Relaxed structures: Ba2Pd6BAs

In Ba2Pd6BAs, one B atom in 4 was replaced by C, F or P. All runs used one cell of 40 atoms, in which the atoms and the lattice relaxed.

Ba2Pd6BAs (R-3m), relaxed in r2SCAN:
{"group": "R-3m", "cell": {"a": 6.043, "c": 18.54}, "sites": [["As", "3b", 0, 0, 0.5], ["B", "3a", 0, 0, 0], ["Ba", "6c", 0, 0, 0.2204], ["Pd", "18h", 0.0193, 0.5096, 0.2764]]}

Ba2Pd6BAs (R-3m), relaxed in PBEsol:
{"group": "R-3m", "cell": {"a": 5.958, "c": 18.414}, "sites": [["As", "3b", 0, 0, 0.5], ["B", "3a", 0, 0, 0], ["Ba", "6c", 0, 0, 0.2205], ["Pd", "18h", 0.0193, 0.5097, 0.2757]]}

Ba2Pd6BAs (R-3m), relaxed in HSE06:
{"group": "R-3m", "cell": {"a": 6.04, "c": 18.575}, "sites": [["As", "3b", 0, 0, 0.5], ["B", "3a", 0, 0, 0], ["Ba", "6c", 0, 0, 0.2228], ["Pd", "18h", 0.0141, 0.5071, 0.275]]}

Ba2Pd6BAs (R-3m), relaxed in HISS:
{"group": "R-3m", "cell": {"a": 6.035, "c": 18.581}, "sites": [["As", "3b", 0, 0, 0.5], ["B", "3a", 0, 0, 0], ["Ba", "6c", 0, 0, 0.2235], ["Pd", "18h", 0.012, 0.506, 0.2746]]}

C substituting for B in Ba2Pd6BAs (R-3m), 1 in 4, relaxed in r2SCAN:
{"group": "R-3m", "cell": {"a": 12.025, "c": 18.653}, "sites": [["As", "3b", 0, 0, 0.5], ["As", "9d", 0, 0.5, 0.5], ["B", "9e", 0, 0.5, 0], ["Ba", "6c", 0, 0, 0.2252], ["Ba", "18h", 0.0003, 0.5002, 0.7814], ["C", "3a", 0, 0, 0], ["Pd", "18h", 0.0789, 0.1578, 0.3904], ["Pd", "18h", 0.0841, 0.1683, 0.9399], ["Pd", "36i", 0.0115, 0.2579, 0.7231]]}

C substituting for B in Ba2Pd6BAs (R-3m), 1 in 4, relaxed in PBEsol:
{"group": "R-3m", "cell": {"a": 11.866, "c": 18.491}, "sites": [["As", "3b", 0, 0, 0.5], ["As", "9d", 0, 0.5, 0.5], ["B", "9e", 0, 0.5, 0], ["Ba", "6c", 0, 0, 0.2251], ["Ba", "18h", 0.0002, 0.5001, 0.7815], ["C", "3a", 0, 0, 0], ["Pd", "18h", 0.0788, 0.1575, 0.391], ["Pd", "18h", 0.0845, 0.169, 0.9399], ["Pd", "36i", 0.0116, 0.258, 0.7237]]}

C substituting for B in Ba2Pd6BAs (R-3m), 1 in 4, relaxed in HSE06:
{"group": "R-3m", "cell": {"a": 12.013, "c": 18.695}, "sites": [["As", "3b", 0, 0, 0.5], ["As", "9d", 0, 0.5, 0.5], ["B", "9e", 0, 0.5, 0], ["Ba", "6c", 0, 0, 0.2267], ["Ba", "18h", 0.0008, 0.5004, 0.7789], ["C", "3a", 0, 0, 0], ["Pd", "18h", 0.0801, 0.1603, 0.3919], ["Pd", "18h", 0.0832, 0.1663, 0.9389], ["Pd", "36i", 0.0082, 0.2559, 0.7247]]}

F substituting for B in Ba2Pd6BAs (R-3m), 1 in 4, relaxed in r2SCAN:
40
Lattice="6.1521 3.4904 -6.0212 0 7.0511 6.0629 6.1521 -3.4904 6.0212" pbc="T T T"
As 3.25 1.781 -2.972
As 9.043 1.781 -2.972
As 6.146 6.952 -2.978
Ba 6.146 3.535 -2.003
Pd 3.175 3.459 -0.985
Pd 9.118 3.459 -0.985
Pd 4.679 6.14 -0.963
Pd 7.614 6.14 -0.963
Pd 4.684 0.905 -0.941
Pd 7.609 0.905 -0.941
Pd 1.985 0.96 -0.866
Pd 10.308 0.96 -0.866
Pd 6.146 8.533 -0.914
B 3.05 5.261 0.156
B 9.243 5.261 0.156
B 6.146 -0.074 0.305
Pd 6.146 1.892 1.185
Pd 4.706 4.351 1.159
Pd 7.587 4.351 1.159
Ba 3.063 1.741 2.103
Ba 9.23 1.741 2.103
Ba 6.146 7.019 2.134
As 6.146 3.532 3.13
Ba 6.146 -0.104 4.025
Ba 2.978 5.332 4.069
Ba 9.315 5.332 4.069
Pd 4.652 2.712 5.057
Pd 7.64 2.712 5.057
Pd 6.146 5.224 5.112
Pd 4.726 0.68 7.032
Pd 7.567 0.68 7.032
Pd 6.146 -1.876 7.112
Pd 2.985 3.671 7.127
Pd 9.308 3.671 7.127
Pd 4.355 6.09 7.122
Pd 7.938 6.09 7.122
Pd 1.424 6.181 7.151
Pd 10.868 6.181 7.151
Ba 6.146 3.419 7.824
F 6.146 4.486 9.963

F substituting for B in Ba2Pd6BAs (R-3m), 1 in 4, relaxed in PBEsol:
40
Lattice="6.0678 3.433 -5.982 0 6.9461 6.0298 6.0678 -3.433 5.982" pbc="T T T"
As 6.062 6.841 -2.955
As 3.198 1.741 -2.943
As 8.927 1.741 -2.943
Ba 6.062 3.48 -2.006
Pd 3.14 3.393 -0.989
Pd 8.984 3.393 -0.989
Pd 4.624 6.051 -0.968
Pd 7.501 6.051 -0.968
Pd 4.613 0.906 -0.94
Pd 7.512 0.906 -0.94
Pd 6.062 8.422 -0.905
Pd 1.934 0.939 -0.844
Pd 10.191 0.939 -0.844
B 3.01 5.178 0.142
B 9.114 5.178 0.142
B 6.062 -0.07 0.303
Pd 6.062 1.868 1.186
Pd 4.642 4.285 1.157
Pd 7.483 4.285 1.157
Ba 3.024 1.715 2.101
Ba 9.101 1.715 2.101
Ba 6.062 6.906 2.139
As 6.062 3.491 3.112
Ba 6.062 -0.085 4.004
Ba 2.94 5.256 4.05
Ba 9.185 5.256 4.05
Pd 4.594 2.683 5.02
Pd 7.53 2.683 5.02
Pd 6.062 5.153 5.075
Pd 4.658 0.663 6.995
Pd 7.466 0.663 6.995
Pd 6.062 -1.842 7.067
Pd 2.933 3.611 7.101
Pd 9.192 3.611 7.101
Pd 4.284 6.004 7.088
Pd 7.841 6.004 7.088
Pd 1.413 6.076 7.122
Pd 10.712 6.076 7.122
Ba 6.062 3.368 7.756
F 6.062 4.419 9.879

F substituting for B in Ba2Pd6BAs (R-3m), 1 in 4, relaxed in HSE06:
40
Lattice="6.1548 3.507 -6.0162 0 7.07 6.0494 6.1548 -3.507 6.0162" pbc="T T T"
As 3.237 1.78 -2.954
As 9.061 1.78 -2.954
As 6.149 7.001 -2.969
Ba 6.149 3.543 -1.947
Pd 4.687 0.887 -0.983
Pd 7.611 0.887 -0.983
Pd 3.153 3.505 -1.017
Pd 9.145 3.505 -1.017
Pd 4.666 6.154 -0.98
Pd 7.633 6.154 -0.98
Pd 1.958 0.952 -0.884
Pd 10.34 0.952 -0.884
Pd 6.149 8.591 -0.926
B 3.077 5.28 0.145
B 9.221 5.28 0.145
B 6.149 -0.086 0.224
Pd 6.149 1.827 1.202
Pd 4.685 4.352 1.182
Pd 7.613 4.352 1.182
Ba 3.046 1.73 2.031
Ba 9.252 1.73 2.031
Ba 6.149 7.049 2.048
As 6.149 3.503 3.119
Ba 6.149 -0.095 4.11
Ba 2.966 5.348 4.133
Ba 9.332 5.348 4.133
Pd 4.596 2.702 4.999
Pd 7.703 2.702 4.999
Pd 6.149 5.227 5.054
Pd 4.679 0.733 7.083
Pd 7.619 0.733 7.083
Pd 4.41 6.118 7.134
Pd 7.889 6.118 7.134
Pd 6.149 -1.863 7.161
Pd 3.016 3.641 7.161
Pd 9.283 3.641 7.161
Pd 1.438 6.198 7.194
Pd 10.861 6.198 7.194
Ba 6.149 3.431 7.754
F 6.149 4.567 9.827

P substituting for B in Ba2Pd6BAs (R-3m), 1 in 4, relaxed in r2SCAN:
{"group": "R-3m", "cell": {"a": 12.284, "c": 18.275}, "sites": [["As", "3b", 0, 0, 0.5], ["As", "9d", 0, 0.5, 0.5], ["B", "9e", 0, 0.5, 0], ["Ba", "6c", 0, 0, 0.2095], ["Ba", "18h", 0.0033, 0.5016, 0.2229], ["P", "3a", 0, 0, 0], ["Pd", "18h", 0.0774, 0.1549, 0.3903], ["Pd", "18h", 0.099, 0.198, 0.9465], ["Pd", "36i", 0.0036, 0.2451, 0.7255]]}

P substituting for B in Ba2Pd6BAs (R-3m), 1 in 4, relaxed in PBEsol:
{"group": "R-3m", "cell": {"a": 12.132, "c": 18.12}, "sites": [["As", "3b", 0, 0, 0.5], ["As", "9d", 0, 0.5, 0.5], ["B", "9e", 0, 0.5, 0], ["Ba", "6c", 0, 0, 0.2092], ["Ba", "18h", 0.0034, 0.5017, 0.2226], ["P", "3a", 0, 0, 0], ["Pd", "18h", 0.0775, 0.155, 0.3909], ["Pd", "18h", 0.0993, 0.1987, 0.9469], ["Pd", "36i", 0.0041, 0.2455, 0.7259]]}

P substituting for B in Ba2Pd6BAs (R-3m), 1 in 4, relaxed in HSE06:
{"group": "R-3m", "cell": {"a": 12.278, "c": 18.324}, "sites": [["As", "3b", 0, 0, 0.5], ["As", "9d", 0, 0.5, 0.5], ["B", "9e", 0, 0.5, 0], ["Ba", "6c", 0, 0, 0.2112], ["Ba", "18h", 0.004, 0.502, 0.2265], ["P", "3a", 0, 0, 0], ["Pd", "18h", 0.0789, 0.1577, 0.3915], ["Pd", "18h", 0.0975, 0.195, 0.9439], ["Pd", "36i", 0.0004, 0.2429, 0.7275]]}

P substituting for B in Ba2Pd6BAs (R-3m), 1 in 4, relaxed in HISS:
{"group": "R-3m", "cell": {"a": 12.314, "c": 18.199}, "sites": [["As", "3b", 0, 0, 0.5], ["As", "9d", 0, 0.5, 0.5], ["B", "9e", 0, 0.5, 0], ["Ba", "6c", 0, 0, 0.2075], ["Ba", "18h", 0.0052, 0.5026, 0.2288], ["P", "3a", 0, 0, 0], ["Pd", "18h", 0.0792, 0.1583, 0.3916], ["Pd", "18h", 0.0978, 0.1956, 0.9439], ["Pd", "36i", 0.002, 0.2413, 0.2707]]}
